Relaxed structures: MnSnS4

Sheets with different numbers of (100) layers were taken from layered MnSnS4, stacked as in the bulk. Indices refer to the conventional cell of the ordered crystal (P2/m). On the hexagonal axes of the simpler crystal in which Mn and Sn aren't told apart, (100) is of the type {0001}. Each sheet stands free in vacuum, and its atoms and in-plane lattice relaxed.

MnSnS4 (P2/m), spin-polarized, relaxed in LDA (CP2K):
{"group": "P2/m", "cell": {"a": 5.166, "b": 3.49, "c": 6.127, "beta": 90.2}, "sites": [["Mn", "1a", 0, 0, 0], ["S", "2m", 0.2678, 0, 0.304], ["S", "2n", 0.2477, 0.5, 0.8582], ["Sn", "1f", 0, 0.5, 0.5]]}

A sheet of MnSnS4 (P2/m), 1 layer, spin-polarized, relaxed in rVV10 (our DFT code):
6
Lattice="3.5642 0 0 0 6.2241 0 0 0 15.8463" pbc="T T F"
S 0 4.305 6.492
S 1.782 0.884 6.579
Mn 0 0 7.923
Sn 1.782 3.112 7.923
S 1.782 5.34 9.268
S 0 1.919 9.354

A sheet of MnSnS4 (P2/m), 1 layer, spin-polarized, relaxed in LDA (CP2K):
6
Lattice="3.4449 0 0 0 6.0546 0 0 0 15.8463" pbc="T T F"
S 0 4.206 6.519
S 1.722 0.866 6.609
Mn 0 0 7.923
Sn 1.722 3.027 7.923
S 1.722 5.189 9.238
S 0 1.848 9.327

A sheet of MnSnS4 (P2/m), 2 layers, spin-polarized, relaxed in rVV10 (our DFT code):
12
Lattice="3.5732 0 0 0 6.2495 0 0 0 21.3605" pbc="T T F"
S 0 4.323 6.464
S 1.787 0.874 6.553
Sn 1.787 3.105 7.875
Mn 0 6.236 7.906
S 1.787 5.341 9.222
S 0 1.913 9.322
S 0 4.29 12.038
S 1.787 0.862 12.139
Sn 1.787 3.098 13.485
Mn 0 6.217 13.455
S 1.787 5.329 14.808
S 0 1.88 14.896

A sheet of MnSnS4 (P2/m), 2 layers, spin-polarized, relaxed in LDA (CP2K):
12
Lattice="3.474 0 0 0 6.0914 0 0 0 21.3605" pbc="T T F"
S 0 4.222 6.717
S 1.737 0.83 6.805
Sn 1.737 3.006 8.069
Mn 0 6.065 8.134
S 1.737 5.186 9.398
S 0 1.836 9.498
S 0 4.21 11.862
S 1.737 0.861 11.962
Mn 0 6.072 13.226
Sn 1.737 3.041 13.291
S 0 1.824 14.643
S 1.737 5.216 14.555

A sheet of MnSnS4 (P2/m), 3 layers, spin-polarized, relaxed in rVV10 (our DFT code):
18
Lattice="3.5783 0 0 0 6.2623 0 0 0 26.8746" pbc="T T F"
S 0 4.363 6.47
S 1.789 0.905 6.558
Mn 0 0.014 7.907
Sn 1.789 3.139 7.877
S 1.789 5.378 9.221
S 0 1.939 9.323
S 0 4.297 12.01
S 1.789 0.849 12.114
Sn 1.789 3.085 13.437
Mn 0 6.216 13.437
S 1.789 5.321 14.761
S 0 1.873 14.865
S 0 4.23 17.551
S 1.789 0.791 17.653
Sn 1.789 3.03 18.998
Mn 0 6.156 18.967
S 1.789 5.265 20.317
S 0 1.807 20.405

A sheet of MnSnS4 (P2/m), 3 layers, spin-polarized, relaxed in LDA (CP2K):
18
Lattice="3.4815 0 0 0 6.1027 0 0 0 26.8746" pbc="T T F"
S 0 4.219 6.888
S 1.741 0.827 6.978
Sn 1.741 3.008 8.246
Mn 0 6.069 8.291
S 1.741 5.191 9.563
S 0 1.828 9.665
S 0 4.204 12.05
S 1.741 0.823 12.155
Sn 1.741 3.006 13.437
Mn 0 6.058 13.437
S 1.741 5.189 14.719
S 0 1.809 14.824
S 0 4.184 17.21
S 1.741 0.821 17.312
Sn 1.741 3.004 18.629
Mn 0 6.046 18.584
S 1.741 5.185 19.896
S 0 1.793 19.987
